Relaxed structures: MoCo4Pt

In MoCo4Pt, one Mo atom in 4 was replaced by V, Fe or W. All runs used one cell of 24 atoms, in which the atoms and the lattice relaxed.

V substituting for Mo in MoCo4Pt (F-43m), 1 in 4, spin-polarized, relaxed in PBEsol (VASP) (doubtful):
{"group": "P-43m", "cell": {"a": 6.525}, "sites": [["Co", "4e", 0.3753, 0.3753, 0.6247], ["Co", "12i", 0.1247, 0.1247, 0.6256], ["Mo", "3c", 0, 0.5, 0.5], ["Pt", "4e", 0.2491, 0.2491, 0.2491], ["V", "1a", 0, 0, 0]]}

Fe substituting for Mo in MoCo4Pt (F-43m), 1 in 4, spin-polarized, relaxed in PBEsol (VASP):
{"group": "P-43m", "cell": {"a": 6.549}, "sites": [["Co", "4e", 0.3752, 0.3752, 0.6248], ["Co", "12i", 0.1243, 0.1243, 0.6261], ["Fe", "1a", 0, 0, 0], ["Mo", "3c", 0, 0.5, 0.5], ["Pt", "4e", 0.2524, 0.2524, 0.2524]]}

W substituting for Mo in MoCo4Pt (F-43m), 1 in 4, spin-polarized, relaxed in PBEsol (VASP):
{"group": "P-43m", "cell": {"a": 6.523}, "sites": [["Co", "4e", 0.3752, 0.3752, 0.6248], ["Co", "12i", 0.1245, 0.1245, 0.6251], ["Mo", "3c", 0, 0.5, 0.5], ["Pt", "4e", 0.2499, 0.2499, 0.2499], ["W", "1a", 0, 0, 0]]}
